Relaxed structures: VTe2

Biaxial strain was applied to VTe2 in the (010) plane. Positive strain is tensile. The atoms and the rest of the lattice relaxed, so that the only stress is the imposed one.

VTe2 (C2/m), relaxed in BEEF-vdW (VASP):
{"group": "C2/m", "cell": {"a": 14.853, "b": 3.593, "c": 9.394, "beta": 112.59}, "sites": [["Te", "4i", 0.0096, 0, 0.3008], ["Te", "4i", 0.1429, 0.5, 0.0203], ["Te", "4i", 0.2096, 0.5, 0.6154], ["V", "2a", 0, 0, 0], ["V", "4i", 0.138, 0.5, 0.2906]]}

VTe2 (C2/m), -1% biaxial strain in the (010) plane, relaxed in r2SCAN+D3(BJ) (VASP):
{"group": "C2/m", "cell": {"a": 14.156, "b": 3.596, "c": 9.035, "beta": 110.75}, "sites": [["Te", "4i", 0.0077, 0, 0.3053], ["Te", "4i", 0.1452, 0.5, 0.0156], ["Te", "4i", 0.2066, 0.5, 0.6196], ["V", "2a", 0, 0, 0], ["V", "4i", 0.1386, 0.5, 0.2921]]}

VTe2 (C2/m), -1% biaxial strain in the (010) plane, relaxed in rev-vdW-DF2 (VASP):
{"group": "C2/m", "cell": {"a": 14.153, "b": 3.588, "c": 9.028, "beta": 110.7}, "sites": [["Te", "4i", 0.0065, 0, 0.3068], ["Te", "4i", 0.1463, 0.5, 0.0141], ["Te", "4i", 0.2056, 0.5, 0.6201], ["V", "2a", 0, 0, 0], ["V", "4i", 0.1383, 0.5, 0.2916]]}

VTe2 (C2/m), -1% biaxial strain in the (010) plane, relaxed in BEEF-vdW (VASP):
{"group": "C2/m", "cell": {"a": 14.7, "b": 3.61, "c": 9.304, "beta": 112.61}, "sites": [["Te", "4i", 0.0091, 0, 0.3025], ["Te", "4i", 0.1434, 0.5, 0.0189], ["Te", "4i", 0.2091, 0.5, 0.6165], ["V", "2a", 0, 0, 0], ["V", "4i", 0.1376, 0.5, 0.2905]]}

VTe2 (C2/m), +1% biaxial strain in the (010) plane, relaxed in r2SCAN+D3(BJ) (VASP):
{"group": "C2/m", "cell": {"a": 14.442, "b": 3.563, "c": 9.218, "beta": 110.75}, "sites": [["Te", "4i", 0.0085, 0, 0.3018], ["Te", "4i", 0.1442, 0.5, 0.0189], ["Te", "4i", 0.2075, 0.5, 0.6175], ["V", "2a", 0, 0, 0], ["V", "4i", 0.1396, 0.5, 0.2927]]}

VTe2 (C2/m), +1% biaxial strain in the (010) plane, relaxed in rev-vdW-DF2 (VASP):
{"group": "C2/m", "cell": {"a": 14.438, "b": 3.552, "c": 9.211, "beta": 110.7}, "sites": [["Te", "4i", 0.0071, 0, 0.3034], ["Te", "4i", 0.1454, 0.5, 0.0175], ["Te", "4i", 0.2066, 0.5, 0.6176], ["V", "2a", 0, 0, 0], ["V", "4i", 0.1389, 0.5, 0.2918]]}

VTe2 (C2/m), +1% biaxial strain in the (010) plane, relaxed in BEEF-vdW (VASP):
{"group": "C2/m", "cell": {"a": 14.997, "b": 3.578, "c": 9.492, "beta": 112.61}, "sites": [["Te", "4i", 0.0102, 0, 0.2989], ["Te", "4i", 0.1424, 0.5, 0.0219], ["Te", "4i", 0.2101, 0.5, 0.6143], ["V", "2a", 0, 0, 0], ["V", "4i", 0.1385, 0.5, 0.2907]]}

VTe2 (C2/m), +2% biaxial strain in the (010) plane, relaxed in r2SCAN+D3(BJ) (VASP):
{"group": "C2/m", "cell": {"a": 14.585, "b": 3.548, "c": 9.309, "beta": 110.75}, "sites": [["Te", "4i", 0.0092, 0, 0.3001], ["Te", "4i", 0.1437, 0.5, 0.0204], ["Te", "4i", 0.2079, 0.5, 0.6166], ["V", "2a", 0, 0, 0], ["V", "4i", 0.1402, 0.5, 0.2929]]}

VTe2 (C2/m), +2% biaxial strain in the (010) plane, relaxed in rev-vdW-DF2 (VASP):
{"group": "C2/m", "cell": {"a": 14.581, "b": 3.536, "c": 9.302, "beta": 110.7}, "sites": [["Te", "4i", 0.0077, 0, 0.3016], ["Te", "4i", 0.1449, 0.5, 0.0192], ["Te", "4i", 0.2069, 0.5, 0.6167], ["V", "2a", 0, 0, 0], ["V", "4i", 0.1395, 0.5, 0.2922]]}

VTe2 (C2/m), +2% biaxial strain in the (010) plane, relaxed in BEEF-vdW (VASP):
{"group": "C2/m", "cell": {"a": 15.146, "b": 3.563, "c": 9.586, "beta": 112.61}, "sites": [["Te", "4i", 0.011, 0, 0.2972], ["Te", "4i", 0.1418, 0.5, 0.0232], ["Te", "4i", 0.2104, 0.5, 0.6134], ["V", "2a", 0, 0, 0], ["V", "4i", 0.1391, 0.5, 0.2908]]}

VTe2 (C2/m), +2% biaxial strain in the (010) plane, other dimensions held, relaxed in r2SCAN+D3(BJ) (VASP):
{"group": "C2/m", "cell": {"a": 14.585, "b": 3.579, "c": 9.309, "beta": 110.75}, "sites": [["Te", "4i", 0.0098, 0, 0.3002], ["Te", "4i", 0.1432, 0.5, 0.0201], ["Te", "4i", 0.2083, 0.5, 0.6168], ["V", "2a", 0, 0, 0], ["V", "4i", 0.1402, 0.5, 0.293]]}

VTe2 (C2/m), +2% biaxial strain in the (010) plane, other dimensions held, relaxed in rev-vdW-DF2 (VASP):
{"group": "C2/m", "cell": {"a": 14.581, "b": 3.571, "c": 9.302, "beta": 110.7}, "sites": [["Te", "4i", 0.0082, 0, 0.3017], ["Te", "4i", 0.1444, 0.5, 0.0189], ["Te", "4i", 0.2075, 0.5, 0.617], ["V", "2a", 0, 0, 0], ["V", "4i", 0.1393, 0.5, 0.2922]]}

VTe2 (C2/m), +2% biaxial strain in the (010) plane, other dimensions held, relaxed in BEEF-vdW (VASP):
{"group": "C2/m", "cell": {"a": 15.146, "b": 3.593, "c": 9.586, "beta": 112.61}, "sites": [["Te", "4i", 0.0114, 0, 0.2973], ["Te", "4i", 0.1413, 0.5, 0.0231], ["Te", "4i", 0.2109, 0.5, 0.6136], ["V", "2a", 0, 0, 0], ["V", "4i", 0.1391, 0.5, 0.291]]}
